Computed properties of V4W3Cr (P4/mmm)

The starting structure is a calculated one from the Alexandria database (agm005996450).

How was it computed?
Structure relaxed by r2SCAN in our DFT code. Also run on that structure: the hybrid HSE06 (our DFT code). Relaxed separately: PBEsol (our DFT code) and the machine-learned potential SevenNet-l3i5.

Computing times, on virtual CPUs of a shared AMD EPYC server
Method | k-points | One run
r2SCAN (our DFT code) | 12×12×3 | 49 s on 1 CPU
r2SCAN (VASP) | 12×12×3 | not given
PBEsol (our DFT code) | 12×12×3 | 26 s on 1 CPU
r2SCAN+rVV10 (our DFT code) | 12×12×3 | 36 s on 1 CPU
OFR2 (VASP) | 12×12×3 | not given
HSE06 (our DFT code) | 11×11×3 | 1.7 min on 6 CPUs
HISS (our DFT code) | 11×11×3 | 1.8 min on 6 CPUs
SevenNet-l3i5 | n/a | under 1 s on 1 CPU
One run is the wall time to compute the 8-atom cell from scratch, at fixed geometry with those k-points, plus any analysis of its bands, orbitals and charges, which differs between methods.

The properties listed below are for a state with no moment on Cr. HSE06 tends to make a metal's bands too wide and its moments too large, so a GGA is often nearer to measurement. The density of states is a broadened average over interpolated bands, and can be 20% or more from the value at the Fermi level itself.

Where are the atoms?
The crystal is tetragonal (P4/mmm). Its primitive cell in extended XYZ format, in Å:
8
Lattice="3.0307 0 0 0 3.0307 0 0 0 12.1057" pbc="T T T"
V 0 0 1.548
V 0 0 10.557
V 0 0 4.644
V 0 0 7.462
Cr 1.515 1.515 6.053
W 1.515 1.515 0
W 1.515 1.515 3.087
W 1.515 1.515 9.019

What does the calculation predict?
Formation energy (eV/atom): r2SCAN gives −0.027, PBEsol gives −0.062, SevenNet-l3i5 gives −0.114
Volume per atom (Å³): r2SCAN gives 13.90, PBEsol gives 13.65, SevenNet-l3i5 gives 14.06
Bulk modulus (GPa): PBEsol gives 256, SevenNet-l3i5 gives 253
Density of states at E_F (states/eV per atom): r2SCAN gives 0.88, HSE06 gives 0.73, PBEsol gives 0.85
Highest phonon at Γ (cm⁻¹): PBEsol gives 335, SevenNet-l3i5 gives 236

It has no band gap in r2SCAN, and the states at the Fermi level are mainly V d and W d. It has none in HSE06 or HISS either.

What is known of its stability?
At 0 K, PBEsol finds no imaginary vibration at the zone centre.